Computed properties of ScInAl2As4 (I4/mmm)

This crystal was modelled from ScInAl2N4 (I4/mmm; itself made from ScN by substitution) by replacing N by As.

Method
We optimised the atoms and lattice with plane-wave r2SCAN in VASP, keeping the symmetry. For comparison we relaxed it with PBEsol (VASP) and the machine-learned potential PET-OMAD-S.

Computing times, on virtual CPUs of a shared server
Method | k-points | One run
r2SCAN (VASP) | 10×10×10 | not given
r2SCAN (GPAW) | 10×10×10 | 19 min on 8 CPUs
PBEsol (VASP) | 10×10×10 | not given
PET-OMAD-S | n/a | under 1 s on 1 CPU
One run is the wall time to compute the 8-atom cell from scratch, at fixed geometry with those k-points, plus any analysis of its bands, orbitals and charges, which differs between methods.

A machine-learned potential finds that this structure, once disturbed, distorts and gains at least 25 meV per atom. The density of states is a broadened average over interpolated bands, and can be 20% or more from the value at the Fermi level itself.

Structure
data_ScInAl2As4
_symmetry_space_group_name_H-M 'I4/mmm'
_symmetry_Int_Tables_number 139
_cell_length_a 5.457
_cell_length_b 5.457
_cell_length_c 10.936
_cell_angle_alpha 90
_cell_angle_beta 90
_cell_angle_gamma 90
loop_
_atom_site_label
_atom_site_fract_x
_atom_site_fract_y
_atom_site_fract_z
As1 0 0 0.2497
As2 0 0.5 0
Al1 0 0.5 0.25
Sc1 0 0 0
In1 0 0 0.5

Stability
At 0 K, PET-OMAD-S finds a vibration that is very soft or unstable.

Properties
Property | r2SCAN | PBEsol | PET-OMAD-S
Formation energy (eV/atom) | −0.456 | −0.363 | −0.371
Volume per atom (Å³) | 20.35 | 20.07 | 20.00
Bulk modulus (GPa) | n/a | n/a | 81
Density of states at E_F (states/eV per atom) | 0.33 | 0.39 | n/a

It has no band gap in r2SCAN, and the states at the Fermi level are mainly As p.